Crystal record: Cr2MoFe (Fm-3m)

Cr2MoFe was derived from V2MoFe (Fm-3m) by replacing V by Cr.

Our DFT code relaxed the cell in r2SCAN, with our DFT code's soft PAW datasets, plane waves to 500 eV, Gaussian smearing of 0.1 eV. That geometry also served for PBEsol+SOC (VASP). A copy was also relaxed with PBEsol (our DFT code).

Computing times, on virtual CPUs of a shared AMD EPYC server
Method | k-points | One run
r2SCAN (our DFT code) | 11×11×11 | 38 s on 1 CPU
r2SCAN (VASP) | 11×11×11 | not given
PBEsol (our DFT code) | 11×11×11 | 28 s on 1 CPU
PBEsol+SOC (VASP) | 11×11×11 | not given
r2SCAN-L (VASP) | 11×11×11 | not given
RPA@PBEsol (VASP) | n/a | not given
PBEsol+DMFT (w2dynamics) | 18×18×18 | not given
One run is the wall time to compute the 4-atom cell from scratch, at fixed geometry with those k-points, plus any analysis of its bands, orbitals and charges, which differs between methods. The RPA's time for a cell covers about twenty starts of its program, on the primitive cell and several k-meshes, which count as one run. DMFT's k-points and times are for primitive cells, which can have fewer atoms, and one run covers its bands and all the iterations of its loop.

r2SCAN tends to overstate a metal's moments. The density of states is a broadened average over interpolated bands, and can be 20% or more from the value at the Fermi level itself. Bulk Cr2MoFe was computed with parallel spins. At its relaxed geometry under PBEsol, the lower of two antiparallel starts ends about 35 meV per magnetic atom lower, so the moment, gap and stability given are not the ground state's. That test may not hold for r2SCAN, which finds much larger moments.

The crystal is cubic (Fm-3m). Its primitive cell in fractional coordinates:
a, b, c = 4.175, 4.175, 4.175 Å; α, β, γ = 60°, 60°, 60°
Cr 0.25 0.25 0.25
Cr 0.75 0.75 0.75
Fe 0.5 0.5 0.5
Mo 0 0 0

Property | Method and value
Formation energy (eV/atom) | PBEsol gives 0.158
Spin moment per atom (μB) | PBEsol gives 0.52, PBEsol+SOC gives 0.52
Volume per atom (Å³) | PBEsol gives 12.16
Bulk modulus (GPa) | PBEsol gives 247
Density of states at E_F (states/eV per atom) | PBEsol gives 1.22, PBEsol+SOC gives 1.16
Shear modulus (GPa) | PBEsol gives 105

The hybrid HSE06 in our DFT code has no result, as its electronic state failed the program's own checks. The hybrid HSEsol in our DFT code has no result, as its electronic state failed the program's own checks. Dynamical mean-field theory (PBEsol+DMFT in w2dynamics; U = 4.5 eV and J = 0.7 eV on Cr d; U = 6.6 eV and J = 0.82 eV on Fe d; U = 3.2 eV and J = 0.53 eV on Mo d) describes the paramagnet at 600 K. Such results depend on U and J. The paramagnet is a bad metal, in which d electrons of Fe scatter too strongly to form quasiparticles, so it has no mass enhancement. It has unscreened d moments of up to 1.6 μB.

At 0 K, r2SCAN finds no imaginary vibration at the zone centre. In r2SCAN it is unstable against its elements. The RPA's numerical error is about 5 meV per atom in a crystal with a clear gap and 15 in one without (40 in a magnetic metal), or at times three times that, so it doesn't resolve smaller differences. Its formation energies count from magnetic elements whose own energies can be 0.1 to 0.2 eV per atom off. In RPA@PBEsol (VASP), at the r2SCAN geometry and so with some strain energy, this crystal's formation energy from the elements is 0.158 eV/atom.